Computed properties of CuIn2S4 (I-4)

CuIn2S4 was built from FeIn2S4 (I-4) by replacing Fe by Cu.

Method
PBEsol: plane-wave DFT (GPAW), gave the structure
MACE-MPA-0: machine-learned potential, relaxed for itself

Computing times, on virtual CPUs of a shared Intel Xeon server
Method | k-points | One run
PBEsol (GPAW) | 10×10×10 | 3.1 min on 8 CPUs
r2SCAN (VASP) | 10×10×10 | not given
v2-sregTM (VASP) | 10×10×10 | not given
MACE-MPA-0 | n/a | under 1 s on 1 CPU
One run is the wall time to compute the 7-atom cell from scratch, at fixed geometry with those k-points, plus any analysis of its bands, orbitals and charges, which differs between methods.

The formation energy's elemental references include the S8 molecule. The density of states is a broadened average over interpolated bands, and can be 20% or more from the value at the Fermi level itself.

Structure
The crystal is tetragonal (I-4). Its primitive cell in extended XYZ format, in Å:
7
Lattice="-2.3582 6.2466 0 -6.6765 0.0714 0 4.5174 -3.159 3.7676" pbc="T T T"
S -2.201 3.995 0.194
S -5.792 3.814 2.012
S 0.01 -2.463 3.573
S -1.052 0.973 1.755
Cu 0 0 0
In -4.517 3.159 0
In -3.338 0.036 1.884

Properties
Method | Formation energy (eV/atom) | Volume per atom (Å³) | Bulk modulus (GPa) | Density of states at E_F (states/eV per atom)
PBEsol | −0.422 | 22.36 | n/a | 0.75
MACE-MPA-0 | −0.401 | 23.93 | 17 | n/a

It has no band gap in PBEsol, and the states at the Fermi level are mainly S p and Cu d.

Stability
At 0 K, MACE-MPA-0 finds no imaginary vibration in a supercell of 56 atoms.